Relaxed structures from a DFT study of La on Ga's site in GaAs (F-43m); neutral, La relaxed off the site

They can include metastable forms, forms that only their symmetry keeps from distorting, and reference structures, such as a clean host or a free molecule. Many lattices were held, and may come from another functional.

A supercell with the defect (32 As, 31 Ga and 1 La atoms), relaxed in r2SCAN:
64
Lattice="0 11.3437 0 -11.3437 0 0 0 0 11.3437" pbc="T T T"
Ga -5.612 5.601 0.006
La -10.736 10.725 0.616
As -4.276 1.429 1.412
As -7.065 4.305 1.43
As -1.441 4.263 1.411
As -4.316 7.054 1.43
As -9.968 7.15 1.385
As -7.161 9.956 1.385
As -9.732 1.767 1.621
As -1.778 9.721 1.62
Ga -5.672 2.854 2.838
Ga -8.535 5.714 2.817
Ga -2.866 5.66 2.838
Ga -5.725 8.524 2.818
Ga -2.956 0.024 2.915
Ga -8.429 0.131 2.924
Ga -0.036 2.944 2.915
Ga -0.143 8.417 2.924
As -7.108 7.096 4.245
As -9.968 9.956 4.191
As -7.004 1.445 4.349
As -1.438 1.426 4.253
As -4.256 4.244 4.275
As -9.922 4.305 4.288
As -1.458 6.993 4.349
As -4.316 9.911 4.288
Ga -8.535 8.524 5.628
Ga -0.017 0.006 5.665
Ga -2.837 2.827 5.706
Ga -8.515 2.854 5.681
Ga -0.003 5.601 5.74
Ga -5.683 5.671 5.67
Ga -2.866 8.504 5.681
Ga -5.612 11.335 5.74
As -9.922 7.054 7.036
As -7.064 9.911 7.036
As -9.941 1.429 7.078
As -7.078 4.244 7.097
As -4.256 7.066 7.097
As -1.441 9.93 7.078
As -4.197 1.395 7.155
As -1.406 4.186 7.156
Ga -8.438 0.024 8.397
Ga -0.036 8.426 8.397
Ga -5.647 2.826 8.515
Ga -2.837 5.635 8.515
Ga -8.515 5.66 8.487
Ga -5.672 8.503 8.487
Ga -2.743 0.025 8.61
Ga -0.037 2.731 8.61
As -9.732 9.72 9.574
As -7.1 1.426 9.915
As -4.197 4.185 9.946
As -9.941 4.264 9.912
As -7.004 6.993 9.896
As -1.438 7.088 9.915
As -4.275 9.93 9.912
As -1.23 1.218 10.123
Ga -8.429 8.417 11.21
Ga -5.687 0.006 11.335
Ga -2.742 2.731 11.316
Ga -8.438 2.944 11.317
Ga -0.017 5.676 11.336
Ga -2.956 8.426 11.317

A supercell with the defect (108 As, 107 Ga and 1 La atoms), relaxed in r2SCAN:
216
Lattice="0 17.0155 0 -17.0155 0 0 0 0 17.0155" pbc="T T T"
Ga -5.645 5.646 0.001
Ga -17.008 5.674 0.006
Ga -5.674 17.01 0.005
La -16.461 16.465 0.549
As -9.927 1.422 1.413
As -4.268 1.429 1.419
As -12.683 4.337 1.422
As -7.097 4.26 1.419
As -1.429 4.267 1.418
As -15.595 7.098 1.42
As -9.908 7.122 1.426
As -4.26 7.096 1.419
As -12.776 9.943 1.412
As -7.121 9.909 1.427
As -1.422 9.928 1.412
As -4.335 12.684 1.425
As -15.637 12.825 1.378
As -9.942 12.776 1.413
As -12.824 15.638 1.377
As -7.098 15.595 1.419
As -15.39 1.792 1.621
As -1.792 15.395 1.62
Ga -8.51 0.006 2.835
Ga -5.682 2.844 2.835
Ga -11.319 2.862 2.832
Ga -14.173 5.689 2.84
Ga -8.505 5.684 2.838
Ga -2.843 5.681 2.835
Ga -11.353 8.526 2.834
Ga -5.684 8.505 2.838
Ga -0.006 8.511 2.835
Ga -2.863 11.318 2.833
Ga -14.205 11.384 2.81
Ga -8.525 11.353 2.835
Ga -11.384 14.205 2.81
Ga -5.69 14.174 2.841
Ga -2.968 0.019 2.934
Ga -14.109 0.132 2.905
Ga -0.02 2.966 2.933
Ga -0.136 14.109 2.905
As -15.603 9.942 4.239
As -12.779 12.778 4.236
As -15.637 15.636 4.19
As -9.942 15.602 4.238
As -7.097 1.422 4.259
As -1.434 1.433 4.251
As -12.687 1.462 4.327
As -15.591 4.334 4.329
As -9.913 4.268 4.264
As -4.261 4.261 4.254
As -12.757 7.104 4.258
As -7.091 7.091 4.263
As -1.423 7.097 4.259
As -9.935 9.934 4.253
As -4.269 9.912 4.265
As -1.464 12.687 4.328
As -7.104 12.756 4.258
As -4.335 15.59 4.33
Ga -14.205 14.204 5.631
Ga -11.302 0.002 5.711
Ga -5.722 0.005 5.72
Ga -0.016 0.017 5.665
Ga -8.501 2.844 5.679
Ga -2.846 2.846 5.679
Ga -14.181 2.862 5.696
Ga -11.341 5.682 5.673
Ga -5.672 5.673 5.68
Ga -0.006 5.722 5.719
Ga -14.18 8.525 5.661
Ga -8.513 8.513 5.671
Ga -2.844 8.501 5.68
Ga -5.682 11.341 5.674
Ga -0.002 11.303 5.711
Ga -11.354 11.354 5.66
Ga -8.525 14.18 5.661
Ga -2.862 14.182 5.696
As -15.602 1.422 7.087
As -9.897 1.427 7.118
As -4.262 1.423 7.097
As -12.75 4.268 7.102
As -7.083 4.254 7.102
As -1.423 4.262 7.097
As -15.588 7.119 7.106
As -9.923 7.094 7.092
As -4.254 7.082 7.102
As -12.762 9.934 7.08
As -7.094 9.922 7.092
As -1.427 9.897 7.118
As -4.269 12.75 7.103
As -15.603 12.775 7.073
As -9.935 12.761 7.08
As -12.776 15.602 7.072
As -7.12 15.587 7.106
As -1.422 15.602 7.087
Ga -14.18 0.005 8.503
Ga -8.485 0.006 8.528
Ga -2.839 0.006 8.509
Ga -11.335 2.844 8.514
Ga -5.664 2.839 8.524
Ga -0.006 2.839 8.509
Ga -14.176 5.683 8.511
Ga -8.504 5.674 8.511
Ga -2.838 5.664 8.525
Ga -11.344 8.513 8.502
Ga -5.674 8.504 8.511
Ga -0.005 8.486 8.528
Ga -8.513 11.344 8.502
Ga -2.844 11.335 8.514
Ga -14.179 11.353 8.489
Ga -11.353 14.18 8.489
Ga -5.683 14.177 8.51
Ga -0.006 14.18 8.503
As -12.756 1.423 9.917
As -7.066 1.415 9.949
As -1.416 1.416 9.929
As -4.244 4.243 9.947
As -15.596 4.259 9.919
As -9.913 4.254 9.932
As -12.752 7.09 9.924
As -7.084 7.083 9.931
As -1.415 7.066 9.949
As -15.588 9.908 9.895
As -9.923 9.922 9.921
As -4.254 9.912 9.932
As -12.757 12.757 9.911
As -7.091 12.751 9.924
As -1.423 12.756 9.918
As -15.595 15.594 9.917
As -9.908 15.588 9.893
As -4.26 15.595 9.918
Ga -11.293 0.007 11.291
Ga -14.18 2.843 11.334
Ga -8.489 2.839 11.35
Ga -11.334 5.672 11.342
Ga -14.176 8.504 11.332
Ga -8.504 8.504 11.341
Ga -11.341 11.341 11.332
Ga -5.672 11.334 11.342
Ga -0.005 11.296 11.292
Ga -14.173 14.174 11.325
Ga -8.505 14.177 11.331
Ga -2.844 14.18 11.334
Ga -17.008 17.009 11.34
Ga -5.645 -0.002 11.369
Ga -2.824 2.824 11.37
Ga 0.002 5.645 11.369
Ga -5.664 5.665 11.35
Ga -2.838 8.49 11.35
As -15.597 1.428 12.748
As -12.75 9.912 12.746
As -15.591 12.685 12.681
As -9.913 12.751 12.746
As -12.682 15.592 12.678
As -1.429 15.597 12.747
As -9.917 1.424 12.752
As -4.214 1.392 12.801
As -7.068 4.244 12.771
As -1.393 4.213 12.801
As -12.761 4.261 12.754
As -15.596 7.095 12.756
As -9.913 7.082 12.761
As -4.244 7.068 12.771
As -7.083 9.913 12.76
As -1.423 9.918 12.753
As -4.261 12.76 12.754
As -7.097 15.596 12.754
Ga -14.077 0.021 14.045
Ga -0.02 14.081 14.048
Ga -8.505 0.006 14.175
Ga -11.335 2.847 14.167
Ga -5.645 2.825 14.19
Ga -2.824 5.644 14.19
Ga -14.18 5.681 14.172
Ga -8.489 5.664 14.175
Ga -11.335 8.501 14.17
Ga -5.664 8.49 14.175
Ga -0.006 8.505 14.175
Ga -14.181 11.318 14.153
Ga -8.501 11.335 14.17
Ga -2.846 11.336 14.168
Ga -11.319 14.183 14.152
Ga -5.681 14.18 14.171
Ga -2.758 0.018 14.257
Ga -0.021 2.756 14.259
As -15.39 15.394 15.223
As -12.761 1.433 15.581
As -7.086 1.416 15.599
As -4.214 4.213 15.622
As -15.597 4.266 15.587
As -9.917 4.262 15.591
As -12.756 7.097 15.592
As -7.066 7.066 15.599
As -1.416 7.085 15.599
As -15.602 9.927 15.593
As -9.897 9.897 15.588
As -4.262 9.917 15.592
As -12.687 12.687 15.553
As -7.097 12.755 15.592
As -1.434 12.763 15.581
As -9.927 15.602 15.592
As -4.268 15.596 15.586
As -1.267 1.26 15.754
Ga -14.109 14.109 16.882
Ga -11.347 0.017 16.998
Ga -8.505 2.84 17.009
Ga -2.758 2.757 16.996
Ga -14.077 2.969 16.994
Ga -11.293 5.724 17.008
Ga -14.18 8.511 17.009
Ga -8.485 8.486 17.009
Ga -2.839 8.505 17.009
Ga -11.302 11.304 17.012
Ga -5.722 11.295 17.009
Ga -0.016 11.35 16.998
Ga -2.968 14.08 16.995
Ga -8.51 14.18 17.009

A supercell with the defect (32 As, 31 Ga and 1 La atoms), relaxed in HSE06 with r2SCAN's correction to the forces for the k-mesh:
64
Lattice="0 11.3332 0 -11.3332 0 0 0 0 11.3332" pbc="T T T"
La -10.743 10.744 0.587
As -4.266 1.434 1.403
As -7.053 4.307 1.421
As -1.435 4.266 1.403
As -9.953 7.15 1.376
As -4.306 7.055 1.42
As -7.149 9.953 1.376
As -9.715 1.774 1.614
As -1.771 9.715 1.615
Ga -5.663 2.857 2.828
Ga -8.522 5.714 2.807
Ga -2.858 5.663 2.827
Ga -5.714 8.522 2.808
Ga -2.946 0.031 2.905
Ga -8.421 0.13 2.909
Ga -0.034 2.946 2.906
Ga -0.13 8.42 2.91
As -1.432 1.432 4.243
As -7.096 7.097 4.233
As -9.953 9.953 4.18
As -6.997 1.449 4.332
As -4.247 4.248 4.262
As -9.908 4.308 4.274
As -1.449 6.997 4.332
As -4.306 9.91 4.275
Ga -8.522 8.523 5.616
Ga -0.012 0.011 5.654
Ga -2.832 2.832 5.692
Ga -8.503 2.858 5.666
Ga -11.332 5.606 5.724
Ga -5.673 5.673 5.657
Ga -2.858 8.502 5.667
Ga -5.606 11.332 5.724
As -9.908 7.056 7.022
As -7.053 9.909 7.023
As -9.926 1.435 7.063
As -4.192 1.402 7.137
As -7.068 4.248 7.081
As -1.399 4.192 7.138
As -4.247 7.068 7.082
As -1.435 9.927 7.064
Ga -8.424 0.033 8.383
Ga -0.034 8.424 8.384
Ga -5.639 2.832 8.498
Ga -2.832 5.637 8.498
Ga -8.503 5.664 8.472
Ga -5.663 8.502 8.473
Ga -2.742 0.031 8.589
Ga -0.03 2.74 8.59
As -9.715 9.716 9.556
As -7.087 1.432 9.898
As -4.192 4.192 9.928
As -9.926 4.267 9.895
As -6.997 6.998 9.881
As -1.432 7.086 9.898
As -4.266 9.927 9.896
As -1.235 1.236 10.094
Ga -8.421 8.421 11.199
Ga -5.677 0.012 11.318
Ga -2.742 2.74 11.299
Ga -8.424 2.947 11.298
Ga -5.606 5.606 11.331
Ga -0.012 5.676 11.319
Ga -2.946 8.424 11.298

A supercell with the defect (32 As, 31 Ga and 1 La atoms), relaxed in PBEsol with r2SCAN's correction to the forces for the k-mesh:
64
Lattice="0 11.3667 0 -11.3667 0 0 0 0 11.3667" pbc="T T T"
Ga -5.607 5.607 0.006
La -10.653 10.652 0.715
As -4.284 1.449 1.399
As -7.087 4.323 1.429
As -1.448 4.285 1.399
As -4.323 7.087 1.429
As -9.992 7.196 1.374
As -7.195 9.993 1.374
As -9.787 1.771 1.579
As -1.77 9.787 1.579
Ga -5.684 2.873 2.835
Ga -8.56 5.748 2.807
Ga -2.873 5.683 2.835
Ga -5.749 8.559 2.807
Ga -2.964 0.044 2.911
Ga -8.444 0.172 2.923
Ga -0.045 2.963 2.911
Ga -0.173 8.443 2.923
As -7.123 7.123 4.243
As -9.992 9.993 4.171
As -1.442 1.443 4.253
As -9.937 4.323 4.279
As -4.263 4.263 4.277
As -4.323 9.938 4.279
As -7.002 1.462 4.364
As -1.461 7.003 4.364
Ga -8.56 8.559 5.618
Ga -0.016 0.016 5.665
Ga -2.843 2.842 5.714
Ga -8.532 2.873 5.684
Ga -5.696 5.695 5.672
Ga -2.873 8.531 5.684
Ga -11.361 5.607 5.76
Ga -5.607 11.36 5.76
As -9.937 7.087 7.043
As -7.087 9.938 7.043
As -9.967 1.449 7.082
As -7.088 4.263 7.103
As -4.263 7.089 7.103
As -1.448 9.967 7.082
As -4.186 1.404 7.18
As -1.403 4.187 7.18
Ga -8.457 0.044 8.403
Ga -0.045 8.456 8.403
Ga -5.653 2.842 8.525
Ga -8.532 5.683 8.494
Ga -2.843 5.653 8.525
Ga -5.684 8.531 8.494
Ga -2.715 0.046 8.652
Ga -0.047 2.714 8.652
As -9.787 9.787 9.596
As -7.113 1.443 9.924
As -9.967 4.285 9.918
As -7.002 7.003 9.904
As -1.442 7.114 9.924
As -4.284 9.967 9.918
As -4.186 4.187 9.963
As -1.161 1.162 10.205
Ga -8.444 8.443 11.194
Ga -2.715 2.714 11.321
Ga -8.457 2.963 11.323
Ga -2.964 8.456 11.323
Ga -5.703 0.016 11.351
Ga -0.016 5.702 11.351
